Relaxed structures: Ta2O5

The amount of Mo in Ta2O5 was varied, by putting it in place of one Ta atom in cells of 28 and 14 atoms. In each cell the atoms and the lattice relaxed.

Mo substituting for Ta in Ta2O5 (Pmmn), 12.5% Mo, spin-polarized, relaxed in PBE (VASP):
28
Lattice="0.005 -3.9121 -3.8816 0.005 -3.9121 3.8816 -13.0349 0.0168 0" pbc="T T T"
Ta -4.598 -4.033 -1.951
Ta -8.428 -4.033 -1.934
O -10.645 -3.899 -1.905
O -6.525 -3.936 -1.944
O -2.407 -3.904 -1.941
O -8.489 -1.994 -1.94
O -4.594 -1.993 -1.944
O -12.994 -7.758 0
Ta -1.836 -7.724 0
Mo -11.058 -7.624 0
O -11.059 -5.871 0
O -1.916 -5.834 0
O -13.014 -3.885 0
O -8.928 -3.917 0
O -4.098 -3.921 0
Ta -1.913 -3.816 0
Ta -11.138 -3.665 0
O -1.905 -1.93 0
O -11.091 -1.825 0
O -8.95 -0.001 0
O -4.117 -0.019 0
Ta -8.428 -4.033 1.934
O -10.645 -3.899 1.905
O -6.525 -3.936 1.944
O -2.407 -3.904 1.941
O -8.489 -1.994 1.94
O -4.594 -1.993 1.944
Ta -4.598 -4.033 1.951

Mo substituting for Ta in Ta2O5 (Pmmn), 25% Mo, spin-polarized, relaxed in PBE (VASP):
14
Lattice="0 0 -3.8505 0.0048 -3.8898 0 -13.1017 0.0161 0" pbc="T T T"
O -10.668 -3.865 -1.925
Ta -4.64 -3.835 -1.925
O -8.517 -1.966 -1.925
O -4.619 -1.936 -1.925
Ta -8.479 -0.071 -1.925
O -6.563 -0.006 -1.925
O -2.435 -0.011 -1.925
Mo -11.194 -3.719 0
O -1.88 -1.966 0
O -11.17 -1.919 0
O -13.064 0.014 0
O -9.014 0.002 0
O -4.11 -0.003 0
Ta -1.886 -0.049 0
